Crystal record: ZrCrPt6 (P4/mmm)

This crystal was modelled from VCrPt6 (P4/mmm) by replacing V by Zr.

How was it computed?
Structure relaxed by PBEsol in the program VASP. Relaxed separately: the machine-learned potential SevenNet-l3i5.

Computing times, on virtual CPUs of a shared Intel Xeon server
Method | k-points | One run
PBEsol (VASP) | 9×9×5 | not given
r2SCAN (VASP) | 9×9×5 | not given
SevenNet-l3i5 | n/a | under 1 s on 1 CPU
PBEsol+DMFT (w2dynamics) | 10×10×6 | 8.2 min on 8 CPUs
One run is the wall time to compute the 8-atom cell from scratch, at fixed geometry with those k-points, plus any analysis of its bands, orbitals and charges, which differs between methods. DMFT's k-points and times are for primitive cells, which can have fewer atoms, and one run covers its bands and all the iterations of its loop.

In a related crystal, the magnetocrystalline anisotropy (positive for an easy axis) still moved with levels on about a quarter more k-points along each axis than its usual fine mesh. The anisotropy is the energy with the spins across an axis, as a mean over such directions, less that with them along it. Here that axis is the crystal's main axis of symmetry. It is the spin-orbit part alone, with no dipolar or shape energy, for a perfectly ordered crystal at 0 K, from the magnetic force theorem on a finer k-mesh than the one listed (in the first method, 16×16×8). In tests on 17 metals, PBEsol gave the measured sign for 16, but came within a factor of two for only 10. Bulk ZrCrPt6 was computed with parallel spins. At its relaxed geometry under PBEsol, one antiparallel start ends about 55 meV per magnetic atom higher, and no other order was tried.

Where are the atoms?
The crystal is tetragonal (P4/mmm). Its primitive cell in POSCAR format:
ZrCrPt6
1.0
3.9361 0 0
0 3.9361 0
0 0 7.8633
Zr Cr Pt
1 1 6
Direct
0 0 0
0 0 0.5
0.5 0.5 0
0.5 0.5 0.5
0 0.5 0.2556
0 0.5 0.7444
0.5 0 0.2556
0.5 0 0.7444

What does the calculation predict?
Formation energy (eV/atom): PBEsol gives −0.624, SevenNet-l3i5 gives −0.607
Spin moment per atom (μB): PBEsol gives 0.36
Volume per atom (Å³): PBEsol gives 15.23, SevenNet-l3i5 gives 15.93
Magnetocrystalline anisotropy (positive for an easy axis), in meV/atom: PBEsol gives 0.027

It has no band gap in PBEsol, and the states at the Fermi level are mainly Pt d and Cr d. Dynamical mean-field theory (PBEsol+DMFT in w2dynamics; U = 4.5 eV and J = 0.7 eV on Cr d) describes the paramagnet at 600 K. Such results depend on U and J. The paramagnet is a bad metal, in which d electrons of Cr scatter too strongly to form quasiparticles, so it has no mass enhancement. It has unscreened d moments of up to 3.8 μB.

What is known of its stability?
At 0 K, SevenNet-l3i5 finds no imaginary vibration in a supercell of 32 atoms.